Relaxed structures: Pd2AgZn

In Pd2AgZn at 16 GPa, every Pd atom was replaced by Ni or Au. Each began in the structure of Pd2AgZn, and the atoms and the lattice relaxed at 16 GPa within its symmetry.

Pd2AgZn (Fm-3m), at 16 GPa, relaxed in optB88-vdW (VASP):
{"group": "Fm-3m", "cell": {"a": 6.088}, "sites": [["Ag", "4a", 0, 0, 0], ["Pd", "8c", 0.25, 0.25, 0.25], ["Zn", "4b", 0, 0, 0.5]]}

Pd2AgZn (Fm-3m), at 16 GPa, relaxed in SCAN+rVV10 (VASP):
{"group": "Fm-3m", "cell": {"a": 6.019}, "sites": [["Ag", "4a", 0, 0, 0], ["Pd", "8c", 0.25, 0.25, 0.25], ["Zn", "4b", 0, 0, 0.5]]}

Pd2AgZn (Fm-3m), at 16 GPa, relaxed in rSCAN (VASP):
{"group": "Fm-3m", "cell": {"a": 6.049}, "sites": [["Ag", "4a", 0, 0, 0], ["Pd", "8c", 0.25, 0.25, 0.25], ["Zn", "4b", 0, 0, 0.5]]}

Pd2AgZn (Fm-3m), at 16 GPa, relaxed in WC (SIESTA):
{"group": "Fm-3m", "cell": {"a": 6.021}, "sites": [["Ag", "4a", 0, 0, 0], ["Pd", "8c", 0.25, 0.25, 0.25], ["Zn", "4b", 0, 0, 0.5]]}

Ni2AgZn (Fm-3m), at 16 GPa, relaxed in r2SCAN (our DFT code):
{"group": "Fm-3m", "cell": {"a": 5.721}, "sites": [["Ag", "4a", 0, 0, 0], ["Ni", "8c", 0.25, 0.25, 0.25], ["Zn", "4b", 0, 0, 0.5]]}

Ni2AgZn (Fm-3m), at 16 GPa, relaxed in PBEsol (Quantum ESPRESSO):
{"group": "Fm-3m", "cell": {"a": 5.701}, "sites": [["Ag", "4a", 0, 0, 0], ["Ni", "8c", 0.25, 0.25, 0.25], ["Zn", "4b", 0, 0, 0.5]]}

Ni2AgZn (Fm-3m), at 16 GPa, relaxed in optB88-vdW (VASP):
{"group": "Fm-3m", "cell": {"a": 5.771}, "sites": [["Ag", "4a", 0, 0, 0], ["Ni", "8c", 0.25, 0.25, 0.25], ["Zn", "4b", 0, 0, 0.5]]}

Ni2AgZn (Fm-3m), at 16 GPa, relaxed in SCAN+rVV10 (VASP):
{"group": "Fm-3m", "cell": {"a": 5.694}, "sites": [["Ag", "4a", 0, 0, 0], ["Ni", "8c", 0.25, 0.25, 0.25], ["Zn", "4b", 0, 0, 0.5]]}

Ni2AgZn (Fm-3m), at 16 GPa, relaxed in HISS (our DFT code):
{"group": "Fm-3m", "cell": {"a": 5.724}, "sites": [["Ag", "4a", 0, 0, 0], ["Ni", "8c", 0.25, 0.25, 0.25], ["Zn", "4b", 0, 0, 0.5]]}

Ni2AgZn (Fm-3m), at 16 GPa, relaxed in HSE06 (our DFT code):
{"group": "Fm-3m", "cell": {"a": 5.739}, "sites": [["Ag", "4a", 0, 0, 0], ["Ni", "8c", 0.25, 0.25, 0.25], ["Zn", "4b", 0, 0, 0.5]]}

Ni2AgZn (Fm-3m), at 16 GPa, relaxed in WC (SIESTA):
{"group": "Fm-3m", "cell": {"a": 5.726}, "sites": [["Ag", "4a", 0, 0, 0], ["Ni", "8c", 0.25, 0.25, 0.25], ["Zn", "4b", 0, 0, 0.5]]}

Au2AgZn (Fm-3m), at 16 GPa, relaxed in r2SCAN (our DFT code):
{"group": "Fm-3m", "cell": {"a": 6.231}, "sites": [["Ag", "4a", 0, 0, 0], ["Au", "8c", 0.25, 0.25, 0.25], ["Zn", "4b", 0, 0, 0.5]]}

Au2AgZn (Fm-3m), at 16 GPa, relaxed in PBEsol (Quantum ESPRESSO):
{"group": "Fm-3m", "cell": {"a": 6.186}, "sites": [["Ag", "4a", 0, 0, 0], ["Au", "8c", 0.25, 0.25, 0.25], ["Zn", "4b", 0, 0, 0.5]]}

Au2AgZn (Fm-3m), at 16 GPa, relaxed in optB88-vdW (VASP):
{"group": "Fm-3m", "cell": {"a": 6.275}, "sites": [["Ag", "4a", 0, 0, 0], ["Au", "8c", 0.25, 0.25, 0.25], ["Zn", "4b", 0, 0, 0.5]]}

Au2AgZn (Fm-3m), at 16 GPa, relaxed in SCAN+rVV10 (VASP):
{"group": "Fm-3m", "cell": {"a": 6.184}, "sites": [["Ag", "4a", 0, 0, 0], ["Au", "8c", 0.25, 0.25, 0.25], ["Zn", "4b", 0, 0, 0.5]]}

Au2AgZn (Fm-3m), at 16 GPa, relaxed in rSCAN (VASP):
{"group": "Fm-3m", "cell": {"a": 6.233}, "sites": [["Ag", "4a", 0, 0, 0], ["Au", "8c", 0.25, 0.25, 0.25], ["Zn", "4b", 0, 0, 0.5]]}

Au2AgZn (Fm-3m), at 16 GPa, relaxed in HISS (our DFT code):
{"group": "Fm-3m", "cell": {"a": 6.235}, "sites": [["Ag", "4a", 0, 0, 0], ["Au", "8c", 0.25, 0.25, 0.25], ["Zn", "4b", 0, 0, 0.5]]}

Au2AgZn (Fm-3m), at 16 GPa, relaxed in HSE06 (our DFT code):
{"group": "Fm-3m", "cell": {"a": 6.242}, "sites": [["Ag", "4a", 0, 0, 0], ["Au", "8c", 0.25, 0.25, 0.25], ["Zn", "4b", 0, 0, 0.5]]}

Au2AgZn (Fm-3m), at 16 GPa, relaxed in WC (SIESTA):
{"group": "Fm-3m", "cell": {"a": 6.219}, "sites": [["Ag", "4a", 0, 0, 0], ["Au", "8c", 0.25, 0.25, 0.25], ["Zn", "4b", 0, 0, 0.5]]}
